Relaxed structures: CsGeCl3

A uniaxial stress strained CsGeCl3 along [1-100]. Positive strain is tensile. Indices refer to the conventional cell of the ordered crystal (R3m). The atoms and the rest of the lattice relaxed, so that the only stress is the imposed one.

CsGeCl3 (R3m), relaxed in PBE (VASP):
{"group": "R3m", "cell": {"a": 7.74, "c": 9.723}, "sites": [["Cl", "9b", 0.1806, 0.3611, 0.3134], ["Cs", "3a", 0, 0, 0.9998], ["Ge", "3a", 0, 0, 0.5162]]}

CsGeCl3 (R3m), relaxed in rSCAN (GPAW):
{"group": "R3m", "cell": {"a": 7.631, "c": 9.418}, "sites": [["Cl", "9b", 0.1812, 0.3624, 0.3148], ["Cs", "3a", 0, 0, 0.998], ["Ge", "3a", 0, 0, 0.5136]]}

CsGeCl3 (R3m), -0.75% uniaxial strain along [1-100], relaxed in PBE (VASP):
{"group": "Cm", "cell": {"a": 7.861, "b": 7.751, "c": 5.507, "beta": 92.01}, "sites": [["Cl", "2a", 0.4922, 0, 0.0461], ["Cl", "4b", 0.2236, 0.2711, 0.5072], ["Cs", "2a", 0.0004, 0, 0.0001], ["Ge", "2a", 0.0162, 0.5, 0.4834]]}

CsGeCl3 (R3m), -0.75% uniaxial strain along [1-100], relaxed in rSCAN (GPAW):
{"group": "Cm", "cell": {"a": 7.658, "b": 7.64, "c": 5.397, "beta": 91.07}, "sites": [["Cl", "2a", 0.4946, 0, 0.0456], ["Cl", "4b", 0.2248, 0.2719, 0.5051], ["Cs", "2a", 0.498, 0.5, 0.0024], ["Ge", "2a", 0.0137, 0.5, 0.4857]]}

CsGeCl3 (R3m), +0.75% uniaxial strain along [1-100], relaxed in PBE (VASP):
{"group": "Cm", "cell": {"a": 7.887, "b": 7.729, "c": 5.535, "beta": 90.76}, "sites": [["Cl", "2a", 0.4956, 0, 0.0494], ["Cl", "4b", 0.2224, 0.2706, 0.505], ["Cs", "2a", 0.4994, 0.5, 0.0005], ["Ge", "2a", 0.0161, 0.5, 0.4841]]}

CsGeCl3 (R3m), +0.75% uniaxial strain along [1-100], relaxed in rSCAN (GPAW):
{"group": "Cm", "cell": {"a": 7.684, "b": 7.623, "c": 5.422, "beta": 90.23}, "sites": [["Cl", "2a", 0.0025, 0.5, 0.0494], ["Cl", "4b", 0.2765, 0.2284, 0.5029], ["Cs", "2a", 0.0019, 0, 0.0017], ["Ge", "2a", 0.4867, 0, 0.4871]]}

CsGeCl3 (R3m), +1.5% uniaxial strain along [1-100], relaxed in PBE (VASP):
{"group": "Cm", "cell": {"a": 7.902, "b": 7.719, "c": 5.549, "beta": 90.15}, "sites": [["Cl", "2a", 0.4975, 0, 0.0509], ["Cl", "4b", 0.2217, 0.2703, 0.5038], ["Cs", "2a", 0.499, 0.5, 0.0011], ["Ge", "2a", 0.016, 0.5, 0.4843]]}

CsGeCl3 (R3m), +1.5% uniaxial strain along [1-100], relaxed in rSCAN (GPAW):
{"group": "Cm", "cell": {"a": 7.698, "b": 7.615, "c": 5.435, "beta": 90.88}, "sites": [["Cl", "2a", 0.0009, 0.5, 0.0512], ["Cl", "4b", 0.2772, 0.2286, 0.5017], ["Cs", "2a", 0.0018, 0, 0.0017], ["Ge", "2a", 0.4869, 0, 0.4877]]}

CsGeCl3 (R3m), +1.5% uniaxial strain along [1-100], other dimensions held, relaxed in PBE (VASP):
{"group": "Cm", "cell": {"a": 7.911, "b": 7.74, "c": 5.575, "beta": 90.57}, "sites": [["Cl", "2a", 0.4968, 0, 0.052], ["Cl", "4b", 0.2217, 0.2709, 0.5043], ["Cs", "2a", 0.4994, 0.5, 0.0003], ["Ge", "2a", 0.0164, 0.5, 0.4831]]}

CsGeCl3 (R3m), +1.5% uniaxial strain along [1-100], other dimensions held, relaxed in rSCAN (GPAW):
{"group": "Cm", "cell": {"a": 7.708, "b": 7.631, "c": 5.464, "beta": 90.39}, "sites": [["Cl", "2a", 0.0015, 0.5, 0.052], ["Cl", "4b", 0.2771, 0.2281, 0.5021], ["Cs", "2a", 0.002, 0, 0.0017], ["Ge", "2a", 0.4863, 0, 0.4862]]}
